Relaxed structures from a DFT study of interstitial Co in GaP (F-43m)

They can include metastable forms and reference structures, such as a clean host or a free molecule. Learned potentials proposed many of the starting structures, and made any amorphous part.

A periodic cell (CoGa27P27, charge +3), relaxed in r2SCAN:
55
Lattice="-8.178 0 8.178 0 8.178 8.178 -8.178 8.178 0" pbc="T T T"
Ga -0.084 0.13 0.067
Ga -5.477 5.464 0.125
Ga -2.684 0.128 2.663
Ga -5.465 2.752 2.76
Ga -8.178 5.47 2.753
Ga -2.751 5.457 2.754
Ga -5.465 8.163 2.755
P -4.102 4.092 4.11
P -6.822 6.808 4.109
P -9.535 9.561 4.139
Ga -5.468 0.105 5.467
Ga -8.172 2.746 5.47
Ga -2.753 2.75 5.466
Ga -10.805 5.46 5.454
Ga -5.461 5.456 5.466
Ga -0.117 5.459 5.478
Ga -8.177 8.166 5.462
Ga -2.747 8.16 5.472
Ga -5.459 10.768 5.478
P -6.819 4.091 6.826
P -9.54 6.822 6.843
P -4.103 6.806 6.83
P -12.263 9.537 6.843
P -6.843 9.507 6.855
P -9.565 12.245 6.856
Ga -5.466 2.744 8.175
Ga -10.922 2.767 8.194
Ga -8.175 5.455 8.18
Ga -2.748 5.469 8.184
Ga -10.906 8.18 8.198
Ga -5.458 8.162 8.187
Ga -8.191 10.897 8.2
P -9.565 4.121 9.545
P -4.14 9.57 9.534
P -12.259 12.243 9.546
P -12.263 6.823 9.565
P -6.838 6.82 9.555
P -9.551 9.535 9.556
P -14.969 9.557 9.577
P -6.847 12.247 9.574
P -9.549 14.982 9.554
Ga -5.448 5.465 10.816
Ga -8.225 2.753 10.878
Ga -8.194 8.184 10.914
Ga -10.909 10.896 10.918
P -9.555 6.82 12.271
P -12.258 9.509 12.269
P -6.837 9.539 12.27
P -9.532 12.243 12.261
P -12.246 14.951 12.281
P -14.911 12.284 12.384
Co -13.691 13.836 13.572
P -12.379 12.331 14.904
P -9.581 9.569 14.971
P -15.003 14.942 15.028

A periodic cell (CoGa27P27, charge +3, atomic moments summing to 2 μB), relaxed in r2SCAN:
55
Lattice="-8.178 0 8.178 0 8.178 8.178 -8.178 8.178 0" pbc="T T T"
Ga -2.719 2.734 0.042
Ga -0.063 0.112 0.064
Ga -5.471 5.467 0.092
Ga -2.688 0.108 2.686
Ga -0.043 2.728 2.712
Ga -5.465 2.752 2.746
Ga -8.187 5.471 2.746
Ga -2.744 5.46 2.749
Ga -5.469 8.174 2.751
P -4.101 4.084 4.104
P -6.825 6.804 4.108
P -9.541 9.548 4.127
Ga -5.465 0.108 5.472
Ga -8.184 2.748 5.47
Ga -2.746 2.746 5.461
Ga -10.839 5.474 5.456
Ga -5.461 5.459 5.465
Ga -0.097 5.474 5.489
Ga -8.182 8.178 5.461
Ga -2.746 8.177 5.47
Ga -5.461 10.831 5.469
P -6.821 4.083 6.826
P -9.542 6.82 6.84
P -4.1 6.805 6.829
P -12.265 9.542 6.847
P -6.837 9.528 6.838
P -9.563 12.243 6.847
Ga -5.469 2.746 8.188
Ga -8.18 5.458 8.181
Ga -2.743 5.468 8.188
Ga -10.91 8.185 8.196
Ga -5.458 8.179 8.181
Ga -8.194 10.902 8.195
P -6.836 6.821 9.543
P -4.127 9.549 9.546
P -9.55 4.109 9.557
P -12.267 6.82 9.565
P -14.982 9.548 9.573
P -9.553 9.531 9.556
P -12.262 12.244 9.551
P -6.844 12.252 9.559
P -9.552 14.983 9.552
Ga -5.45 5.473 10.833
Ga -8.192 8.185 10.913
Ga -10.91 10.903 10.918
P -9.557 6.819 12.273
P -12.269 9.526 12.271
P -6.838 9.541 12.269
P -14.994 12.262 12.29
P -9.546 12.251 12.269
P -12.243 14.992 12.254
Co -13.672 13.78 13.599
P -9.569 9.553 14.984
P -12.291 12.264 14.995
P -15.034 14.99 15.041

A periodic cell (CoGa27P27, charge +3, atomic moments summing to 3.3 μB), relaxed in r2SCAN:
55
Lattice="-8.178 0 8.178 0 8.178 8.178 -8.178 8.178 0" pbc="T T T"
Ga -0.082 0.081 0.069
Ga -2.694 2.72 0.055
Ga -5.479 5.481 0.124
Ga -2.69 0.081 2.675
Ga -0.071 2.71 2.676
Ga -5.459 2.748 2.75
Ga -8.173 5.47 2.755
Ga -2.758 5.461 2.758
Ga -5.47 8.176 2.754
P -4.104 4.089 4.11
P -6.822 6.817 4.111
P -9.546 9.546 4.128
Ga -5.466 0.101 5.469
Ga -8.175 2.746 5.467
Ga -2.747 2.748 5.461
Ga -10.81 5.475 5.454
Ga -5.464 5.46 5.464
Ga -0.121 5.477 5.474
Ga -8.178 8.176 5.463
Ga -2.751 8.179 5.473
Ga -5.464 10.82 5.465
P -6.821 4.091 6.823
P -9.542 6.832 6.849
P -4.106 6.815 6.823
P -6.836 9.534 6.841
P -12.262 9.551 6.844
P -9.56 12.253 6.85
Ga -5.468 2.749 8.178
Ga -8.173 5.456 8.177
Ga -2.75 5.475 8.178
Ga -10.906 8.199 8.199
Ga -5.457 8.178 8.179
Ga -8.189 10.908 8.196
P -6.845 6.838 9.546
P -4.125 9.554 9.545
P -12.259 12.254 9.547
P -9.559 4.133 9.553
P -12.259 6.839 9.565
P -14.978 9.546 9.558
P -9.553 9.552 9.555
P -6.841 12.254 9.566
P -9.552 14.969 9.561
Ga -5.458 5.475 10.81
Ga -8.198 8.2 10.911
Ga -10.91 10.909 10.918
P -9.564 6.838 12.263
P -12.266 9.534 12.269
P -6.836 9.549 12.265
P -14.996 12.261 12.295
P -9.539 12.255 12.266
P -12.265 14.984 12.281
Co -13.655 13.637 13.636
P -9.559 9.553 14.98
P -12.29 12.276 14.999
P -15.012 14.985 15.026

A periodic cell (CoGa27P27, charge +1, atomic moments summing to 1.9 μB), relaxed in r2SCAN:
55
Lattice="-8.178 0 8.178 0 8.178 8.178 -8.178 8.178 0" pbc="T T T"
Ga -2.715 2.712 0.005
Ga -5.463 5.462 0.003
Ga -8.178 8.178 0.003
Ga -2.713 0.001 2.716
Ga -5.452 2.729 2.73
Ga -2.728 5.45 2.729
Ga -8.178 5.461 2.717
Ga -5.463 8.173 2.717
Ga -8.178 10.891 2.718
P -4.088 4.086 4.091
P -6.813 6.809 4.095
P -9.542 9.539 4.096
Ga -8.177 8.177 5.434
Ga -8.177 2.714 5.463
Ga -2.727 2.729 5.452
Ga -5.45 5.449 5.451
Ga -10.839 5.522 5.52
Ga -13.641 8.177 5.465
Ga -2.714 8.172 5.465
Ga -5.514 10.834 5.519
Ga -8.175 13.64 5.466
P -6.813 4.087 6.815
P -4.092 6.808 6.816
P -12.262 9.538 6.814
P -6.839 9.508 6.845
P -9.54 12.26 6.816
P -9.509 6.841 6.851
Ga -5.462 2.713 8.176
Ga -8.179 5.424 8.18
Ga -10.926 8.178 8.182
Ga -5.428 8.178 8.18
Ga -8.178 10.92 8.181
Ga -10.892 13.64 8.178
P -9.541 4.087 9.546
P -12.264 6.809 9.545
P -6.849 6.844 9.509
P -14.994 9.533 9.54
P -9.517 9.511 9.52
P -4.092 9.54 9.548
P -12.267 12.265 9.548
P -6.814 12.261 9.545
P -9.536 14.993 9.539
Ga -5.519 5.525 10.836
Ga -10.846 10.837 10.844
Ga -8.181 8.179 10.928
P -9.541 6.808 12.267
P -12.267 9.537 12.271
P -6.812 9.539 12.267
P -14.982 12.263 12.27
Co -12.279 12.294 12.269
P -9.55 12.264 12.268
P -12.265 14.987 12.269
P -9.537 9.534 14.998
P -12.267 12.263 14.99
P -14.996 14.995 15.001

A periodic cell (CoGa27P27, charge -1), relaxed in r2SCAN:
55
Lattice="-8.178 0 8.178 0 8.178 8.178 -8.178 8.178 0" pbc="T T T"
Ga -8.158 10.906 2.747
P -4.083 4.083 4.084
P -6.812 6.815 4.086
P -9.541 9.525 4.089
Ga -5.448 5.452 5.449
Ga -10.899 10.893 5.449
Ga -13.628 8.179 5.454
Ga -8.176 8.179 5.461
Ga -8.181 13.627 5.455
P -6.814 4.09 6.818
P -9.546 6.797 6.797
P -4.087 6.817 6.817
P -12.264 9.538 6.818
P -6.798 9.548 6.801
P -9.538 12.258 6.814
Ga -8.181 0.012 8.18
Ga -8.185 5.458 8.187
Ga -10.898 8.166 8.165
Ga -5.458 8.182 8.184
Ga -13.623 10.902 8.175
Ga -8.167 10.9 8.168
Ga -10.897 13.62 8.167
Ga -5.451 13.627 8.178
P -9.533 4.067 9.544
P -12.26 6.811 9.537
P -6.795 6.796 9.55
P -14.984 9.543 9.548
P -9.529 9.526 9.531
P -4.08 9.525 9.549
P -12.246 12.254 9.519
P -6.809 12.258 9.538
P -9.535 14.977 9.54
Ga -10.891 5.447 10.894
Ga -13.617 8.171 10.898
Ga -8.164 8.167 10.899
Ga -10.897 10.896 10.895
Ga -5.45 10.891 10.899
Ga -13.597 13.592 10.884
Ga -8.164 13.619 10.897
Ga -10.908 16.321 10.913
P -9.516 12.252 12.246
P -9.534 6.813 12.263
P -12.251 9.515 12.254
P -6.815 9.536 12.268
P -15.016 12.292 12.275
P -12.285 15.013 12.283
Co -13.289 13.238 13.308
Ga -10.897 8.171 13.621
Ga -13.598 10.876 13.604
Ga -8.173 10.903 13.625
Ga -10.879 13.592 13.598
P -9.546 9.546 14.986
P -12.267 12.287 15.024
P -14.999 15.003 15.001
Ga -10.919 10.909 16.344

A periodic cell (CoGa27P27, atomic moments summing to 1 μB), relaxed in r2SCAN:
55
Lattice="-8.178 0 8.178 0 8.178 8.178 -8.178 8.178 0" pbc="T T T"
Ga -5.454 5.448 0.027
Ga -2.675 0.013 2.676
Ga -5.452 2.724 2.726
Ga -8.169 5.444 2.724
Ga -5.447 8.167 2.722
P -4.083 4.082 4.085
P -6.81 6.806 4.086
P -9.532 9.54 4.092
Ga -8.174 2.73 5.449
Ga -5.446 5.447 5.447
Ga -10.862 5.457 5.415
Ga -8.179 8.167 5.447
Ga -5.439 10.797 5.438
Ga -5.447 0.03 5.453
Ga -0.026 5.448 5.46
Ga -2.721 8.165 5.452
Ga -10.902 10.903 5.452
P -6.808 4.086 6.814
P -9.54 6.807 6.816
P -4.086 6.805 6.817
P -12.26 9.545 6.824
P -6.825 9.511 6.828
P -9.545 12.257 6.825
Ga -8.164 0.009 8.164
Ga -8.178 5.445 8.178
Ga -10.905 8.172 8.178
Ga -5.448 8.167 8.183
Ga -13.624 10.906 8.177
Ga -8.176 10.899 8.179
Ga -10.901 13.623 8.174
P -9.539 4.082 9.541
P -12.262 6.812 9.544
P -6.812 6.802 9.546
P -14.978 9.537 9.54
P -9.535 9.529 9.539
P -4.09 9.54 9.537
P -12.253 12.26 9.534
P -6.819 12.258 9.547
P -9.517 14.976 9.521
Ga -8.17 2.719 10.889
Ga -10.9 5.45 10.903
Ga -8.174 8.172 10.906
Ga -10.902 10.897 10.903
Ga -13.593 13.63 10.874
P -9.539 6.813 12.267
P -12.249 9.505 12.254
P -6.82 9.543 12.267
P -15.024 12.246 12.311
P -9.529 12.258 12.254
P -12.25 15.069 12.262
Co -13.262 13.228 13.27
P -9.537 9.537 14.98
P -12.302 12.254 15.022
P -14.982 14.984 14.985
Ga -10.892 10.896 16.35

A periodic cell (CoGa27P27, charge +2, atomic moments summing to 2.6 μB), relaxed in r2SCAN:
55
Lattice="-8.178 0 8.178 0 8.178 8.178 -8.178 8.178 0" pbc="T T T"
Ga -2.708 2.719 0.043
Ga -0.061 0.086 0.054
Ga -5.466 5.47 0.095
Ga -2.698 0.089 2.692
Ga -5.458 2.743 2.749
Ga -0.043 2.718 2.697
Ga -8.181 5.468 2.747
Ga -2.75 5.46 2.752
Ga -5.469 8.178 2.752
P -4.1 4.089 4.109
P -6.824 6.815 4.109
P -9.538 9.551 4.116
Ga -5.465 0.095 5.476
Ga -8.18 2.742 5.47
Ga -2.739 2.738 5.458
Ga -10.841 5.473 5.462
Ga -5.462 5.458 5.465
Ga -0.096 5.469 5.478
Ga -8.182 8.178 5.46
Ga -2.749 8.179 5.469
Ga -5.466 10.835 5.475
P -6.82 4.091 6.827
P -9.544 6.832 6.844
P -4.1 6.812 6.826
P -6.841 9.534 6.843
P -12.263 9.553 6.844
P -9.561 12.253 6.842
Ga -5.469 2.739 8.186
Ga -8.181 5.455 8.18
Ga -2.744 5.464 8.185
Ga -10.907 8.195 8.199
Ga -5.459 8.175 8.18
Ga -8.193 10.907 8.197
P -6.842 6.832 9.544
P -4.124 9.551 9.543
P -12.269 12.255 9.548
P -9.555 4.116 9.556
P -12.263 6.835 9.565
P -14.986 9.545 9.564
P -9.552 9.551 9.562
P -6.835 12.257 9.564
P -9.554 14.986 9.556
Ga -5.454 5.474 10.833
Ga -8.194 8.191 10.915
Ga -10.915 10.91 10.921
P -9.561 6.831 12.27
P -12.272 9.539 12.275
P -6.834 9.547 12.271
P -15.005 12.256 12.282
P -9.543 12.261 12.273
P -12.261 15.001 12.262
Co -13.67 13.685 13.598
P -9.564 9.553 14.983
P -12.28 12.264 15.005
P -15.026 14.992 15.032

A periodic cell (CoGa27P27, charge +2, atomic moments summing to 2.6 μB), relaxed in r2SCAN:
55
Lattice="-8.178 0 8.178 0 8.178 8.178 -8.178 8.178 0" pbc="T T T"
Ga -2.73 2.721 0.014
Ga -5.47 5.465 0.018
Ga -8.181 8.169 0.013
Ga -5.456 2.726 2.744
Ga -8.15 5.498 2.663
Ga -2.722 5.459 2.746
Ga -0.013 2.738 2.75
P -4.09 4.085 4.093
P -6.799 6.822 4.103
P -9.584 9.551 4.089
Co -8.251 5.457 5.411
Ga -2.735 2.751 5.475
Ga -5.384 5.445 5.487
Ga -0.013 5.458 5.464
Ga -2.72 8.168 5.47
Ga -8.199 8.289 5.467
Ga -5.474 10.926 5.459
P -6.815 4.07 6.834
P -9.563 6.813 6.842
P -12.293 9.55 6.814
P -6.813 9.549 6.843
P -9.545 12.27 6.829
P -4.084 6.824 6.851
Ga -5.457 8.183 8.197
Ga -10.961 8.259 8.232
Ga -13.62 10.894 8.236
Ga -8.195 10.921 8.19
Ga -10.901 13.628 8.19
Ga -8.203 5.47 8.262
P -9.559 15.001 9.549
P -9.558 4.073 9.558
P -12.272 6.805 9.565
P -6.809 6.82 9.561
P -15.014 9.539 9.563
P -9.533 9.54 9.567
P -4.103 9.548 9.551
P -12.273 12.28 9.563
P -6.815 12.253 9.557
Ga -8.186 8.166 10.925
Ga -2.744 8.184 10.902
Ga -13.591 8.254 10.902
Ga -10.927 10.903 10.898
Ga -13.65 13.631 10.929
P -9.547 6.812 12.282
P -6.814 9.527 12.27
P -12.253 9.555 12.311
P -15.013 12.27 12.279
P -9.551 12.259 12.304
P -12.288 15.011 12.265
Ga -13.655 16.346 13.649
Ga -8.165 10.816 13.666
Ga -11.022 13.653 13.667
P -9.551 9.525 15.022
P -12.29 12.252 15.03
P -15.007 14.983 15.009

A periodic cell (CoGa27P27, charge +1, atomic moments summing to 1.9 μB), relaxed in r2SCAN:
55
Lattice="-8.178 0 8.178 0 8.178 8.178 -8.178 8.178 0" pbc="T T T"
Ga -5.465 5.439 0.027
Ga -8.178 8.16 0.026
Ga -5.462 2.714 2.746
Ga -8.175 5.441 2.744
Ga -10.897 8.162 2.738
Ga -5.449 8.16 2.749
Ga -8.169 10.82 2.736
Ga -2.786 5.46 2.775
P -4.097 4.061 4.119
P -6.812 6.802 4.106
P -9.546 9.519 4.111
Ga -8.174 2.721 5.463
Ga -10.894 5.441 5.463
Ga -5.448 5.451 5.463
Ga -13.627 8.166 5.474
Ga -8.172 8.164 5.461
Ga -2.755 8.253 5.525
Ga -10.905 10.885 5.47
Ga -5.428 10.896 5.498
Ga -8.213 13.622 5.54
P -6.791 4.064 6.817
P -9.539 6.808 6.824
P -4.08 6.802 6.829
P -12.263 9.524 6.832
P -6.827 9.54 6.82
P -9.56 12.229 6.853
Ga -8.162 5.432 8.131
Ga -5.417 8.223 8.147
Ga -10.904 8.164 8.189
Ga -13.621 10.89 8.189
Ga -8.178 10.888 8.205
Ga -2.747 10.902 8.195
Ga -10.901 13.627 8.198
P -6.784 6.811 9.522
P -14.972 9.514 9.547
P -12.256 12.244 9.549
P -9.511 4.09 9.569
P -12.27 6.806 9.55
P -9.552 9.522 9.556
P -4.086 9.533 9.575
P -6.82 12.248 9.563
P -9.537 14.975 9.561
Ga -8.168 8.199 10.91
Ga -10.897 10.9 10.924
Ga -13.563 13.647 10.895
Co -8.165 5.501 11.021
P -9.592 6.823 12.335
P -12.275 9.545 12.276
P -6.812 9.52 12.293
P -14.998 12.252 12.277
P -9.535 12.255 12.284
P -12.257 14.99 12.294
P -9.518 9.555 15.039
P -12.263 12.279 15.019
P -14.991 14.985 15.015

A periodic cell (CoGa27P27, charge +1, atomic moments summing to 1.9 μB), relaxed in r2SCAN:
55
Lattice="-8.178 0 8.178 0 8.178 8.178 -8.178 8.178 0" pbc="T T T"
Ga -2.79 0.064 2.739
Ga -0.01 2.724 2.717
Ga -5.452 8.177 2.731
Ga -8.199 5.458 2.791
P -4.116 4.106 4.067
P -6.814 6.824 4.098
P -9.551 9.548 4.087
Ga -5.447 0.068 5.392
Ga -2.785 2.723 5.399
Ga -10.911 5.465 5.448
Ga -8.196 8.175 5.45
Ga -8.183 2.736 5.454
Ga -5.472 5.449 5.454
Ga -2.729 8.171 5.457
Ga -5.455 10.896 5.452
P -6.824 4.086 6.82
P -9.549 6.813 6.814
P -4.121 6.825 6.808
P -12.274 9.545 6.812
P -6.825 9.532 6.803
P -9.563 12.222 6.798
Co -8.448 13.921 7.887
Ga -8.196 0.07 8.169
Ga -10.911 2.738 8.178
Ga -5.469 2.721 8.173
Ga -13.575 5.453 8.168
Ga -8.188 5.452 8.176
Ga -2.827 5.458 8.189
Ga -10.911 8.176 8.169
Ga -5.478 8.18 8.178
Ga -8.183 10.857 8.182
P -9.544 4.084 9.539
P -12.264 6.822 9.548
P -6.821 6.806 9.538
P -14.996 9.529 9.546
P -9.559 9.533 9.542
P -4.121 9.562 9.522
P -12.284 12.242 9.547
P -6.848 12.3 9.521
P -9.587 14.988 9.606
Ga -5.463 5.447 10.896
Ga -10.907 5.45 10.89
Ga -8.184 8.177 10.883
Ga -10.913 10.896 10.91
Ga -5.474 10.925 10.888
P -9.556 6.828 12.244
P -6.842 9.563 12.238
P -12.267 9.529 12.277
P -14.988 12.244 12.255
P -9.563 12.252 12.282
P -12.284 14.994 12.258
Ga -8.172 5.459 13.532
P -9.56 9.555 14.983
P -12.26 12.256 14.976
P -14.926 14.997 14.957

A periodic cell (CoGa27P27, atomic moments summing to 1 μB), relaxed in r2SCAN:
55
Lattice="-8.178 0 8.178 0 8.178 8.178 -8.178 8.178 0" pbc="T T T"
Ga -5.42 2.739 2.724
Ga -8.153 5.467 2.732
Ga -10.878 8.189 2.724
P -4.068 4.093 4.091
P -6.79 6.816 4.09
P -9.513 9.548 4.089
Ga -10.867 5.469 5.441
Ga -13.601 8.19 5.447
Ga -8.143 8.194 5.448
Ga -10.877 10.915 5.449
Ga -8.139 2.742 5.46
Ga -5.419 5.468 5.452
P -6.766 4.098 6.824
P -9.499 6.813 6.798
P -4.057 6.823 6.82
P -12.239 9.547 6.807
P -6.787 9.559 6.815
P -9.518 12.29 6.804
Ga -10.859 8.183 8.138
Ga -10.875 2.735 8.179
Ga -13.588 5.494 8.182
Ga -8.145 5.46 8.172
Ga -16.33 8.19 8.178
Ga -5.425 8.193 8.171
Ga -13.592 10.905 8.187
Ga -8.128 10.968 8.171
Ga -10.879 13.638 8.183
P -9.502 4.086 9.526
P -6.776 6.816 9.532
P -14.97 9.547 9.538
P -9.477 9.519 9.474
P -4.06 9.551 9.538
P -9.511 15.001 9.543
P -12.203 6.847 9.565
P -12.221 12.254 9.553
P -6.77 12.299 9.551
Ga -10.869 5.415 10.898
Ga -13.625 8.187 10.908
Ga -8.088 8.219 10.89
Ga -16.329 10.911 10.903
Ga -10.855 10.915 10.935
Ga -13.594 13.636 10.894
Co -10.59 8.505 11.196
P -9.539 6.82 12.222
P -12.313 9.534 12.304
P -6.771 9.564 12.272
P -14.972 12.29 12.256
P -9.503 12.272 12.274
P -12.239 15 12.264
Ga -8.158 5.485 13.616
Ga -10.883 8.228 13.676
Ga -13.614 10.976 13.658
P -9.502 9.562 15.004
P -12.22 12.299 15.005
P -14.967 15.008 14.987

A periodic cell (CoGa27P27, atomic moments summing to 1.1 μB), relaxed in r2SCAN:
55
Lattice="-8.178 0 8.178 0 8.178 8.178 -8.178 8.178 0" pbc="T T T"
Ga -2.702 2.7 0.006
Co -8.098 8.187 2.596
P -4.081 4.082 4.072
P -6.85 6.828 4.051
P -9.541 9.527 4.081
Ga -2.718 2.737 5.44
Ga -5.436 5.477 5.417
Ga -8.161 2.702 5.466
Ga -10.891 5.426 5.467
Ga -13.62 8.168 5.462
Ga -8.188 8.171 5.474
Ga -5.441 10.893 5.456
P -6.803 4.11 6.783
P -9.533 6.791 6.826
P -4.077 6.813 6.809
P -12.24 9.53 6.802
P -6.804 9.524 6.814
P -9.523 12.256 6.81
Ga -5.401 2.776 8.116
Ga -8.164 5.436 8.183
Ga -2.713 5.452 8.161
Ga -16.299 8.16 8.188
Ga -10.892 8.171 8.176
Ga -5.442 8.165 8.179
Ga -8.168 10.891 8.173
Ga -5.436 13.611 8.18
P -9.513 4.056 9.544
P -12.245 6.792 9.534
P -6.802 6.798 9.544
P -9.527 9.527 9.54
P -4.075 9.521 9.545
P -14.909 9.588 9.497
P -6.805 12.248 9.538
P -12.241 12.262 9.539
P -9.535 14.972 9.559
Ga -10.88 5.433 10.896
Ga -13.579 8.199 10.87
Ga -8.167 8.165 10.905
Ga -16.31 10.889 10.902
Ga -10.893 10.891 10.901
Ga -5.443 10.888 10.901
Ga -13.613 13.616 10.903
Ga -8.188 13.565 10.906
Ga -10.934 16.317 10.92
P -9.525 6.796 12.268
P -12.248 9.533 12.279
P -6.802 9.523 12.271
P -9.536 12.23 12.29
P -14.971 12.255 12.273
P -12.264 14.96 12.296
Ga -10.881 8.171 13.634
Ga -16.336 13.619 13.632
P -9.509 9.51 15.014
P -12.25 12.238 15.007
P -14.97 14.971 15.001

A periodic cell (CoGa27P27, charge -1), relaxed in r2SCAN:
55
Lattice="-8.178 0 8.178 0 8.178 8.178 -8.178 8.178 0" pbc="T T T"
Ga -2.704 0.022 2.699
Ga -5.425 2.75 2.702
Ga -8.16 5.48 2.701
P -4.052 4.113 4.055
P -6.788 6.847 4.053
P -9.515 9.561 4.064
Ga -5.408 0.024 5.42
Ga -8.133 2.759 5.439
Ga -2.703 2.751 5.428
Ga -10.858 5.485 5.425
Ga -5.428 5.471 5.4
Ga -8.146 8.202 5.428
P -6.764 4.131 6.746
P -9.482 6.824 6.802
P -4.078 6.83 6.798
P -12.236 9.565 6.796
P -6.79 9.58 6.782
P -9.519 12.297 6.783
Ga -13.599 5.48 8.149
Ga -10.86 8.197 8.14
Ga -8.16 10.932 8.149
Ga -8.15 0.026 8.155
Ga -5.429 2.734 8.164
Ga -10.865 2.759 8.161
Ga -8.118 5.449 8.178
Ga -2.704 5.465 8.162
Ga -5.426 8.233 8.153
Co -5.665 5.133 8.436
P -9.502 4.114 9.52
P -12.233 6.84 9.515
P -6.757 6.885 9.506
P -14.965 9.554 9.51
P -9.507 9.555 9.515
P -4.053 9.576 9.515
P -12.198 12.293 9.521
P -6.789 12.293 9.514
P -9.516 15.023 9.51
Ga -8.143 2.748 10.875
Ga -5.435 5.448 10.881
Ga -10.87 5.468 10.872
Ga -13.607 8.208 10.873
Ga -8.143 8.182 10.875
Ga -10.88 10.927 10.872
P -9.517 6.829 12.245
P -12.243 9.567 12.24
P -6.781 9.557 12.242
P -14.972 12.292 12.245
P -9.508 12.279 12.242
P -12.239 15.004 12.234
Ga -8.151 5.471 13.604
Ga -10.888 8.199 13.615
Ga -13.607 10.937 13.598
P -9.51 9.569 14.971
P -12.232 12.291 14.966
P -14.964 15.019 14.963

A periodic cell (CoGa27P27, charge -1), relaxed in r2SCAN:
55
Lattice="-8.178 0 8.178 0 8.178 8.178 -8.178 8.178 0" pbc="T T T"
P -4.104 4.076 4.06
P -6.817 6.808 4.055
P -9.545 9.537 4.063
Ga -2.725 2.723 5.436
Ga -5.458 5.452 5.429
Ga -8.18 8.172 5.422
Co -5.798 2.35 5.759
P -6.801 4.131 6.794
P -9.543 6.816 6.788
P -4.087 6.806 6.792
P -6.821 9.537 6.796
P -12.243 9.573 6.797
P -9.544 12.273 6.793
Ga -10.925 8.197 8.139
Ga -5.483 2.702 8.178
Ga -8.186 5.436 8.151
Ga -2.737 5.444 8.162
Ga -5.459 8.164 8.155
Ga -8.188 10.905 8.163
P -9.548 4.077 9.524
P -12.274 6.823 9.511
P -6.826 6.808 9.519
P -15.011 9.532 9.531
P -9.541 9.525 9.524
P -4.09 9.528 9.505
P -12.284 12.254 9.515
P -6.819 12.28 9.504
P -9.549 14.986 9.521
Ga -5.452 10.903 10.834
Ga -8.183 2.719 10.889
Ga -10.916 5.458 10.888
Ga -5.45 5.458 10.876
Ga -13.638 8.178 10.881
Ga -8.161 8.19 10.914
Ga -2.737 8.175 10.886
Ga -10.9 10.911 10.874
Ga -8.186 13.621 10.885
P -12.266 9.536 12.242
P -6.803 9.589 12.195
P -14.996 12.269 12.244
P -9.546 6.818 12.252
P -9.534 12.252 12.258
P -12.287 15.005 12.252
Ga -8.185 5.451 13.612
Ga -10.91 8.177 13.619
Ga -5.482 8.178 13.623
Ga -13.633 10.902 13.607
Ga -8.188 10.885 13.64
Ga -10.907 13.64 13.595
P -9.56 9.536 14.98
P -12.268 12.271 14.969
P -15.008 14.983 14.963
Ga -8.184 8.179 16.327
Ga -10.911 10.894 16.334
Ga -13.644 13.643 16.323
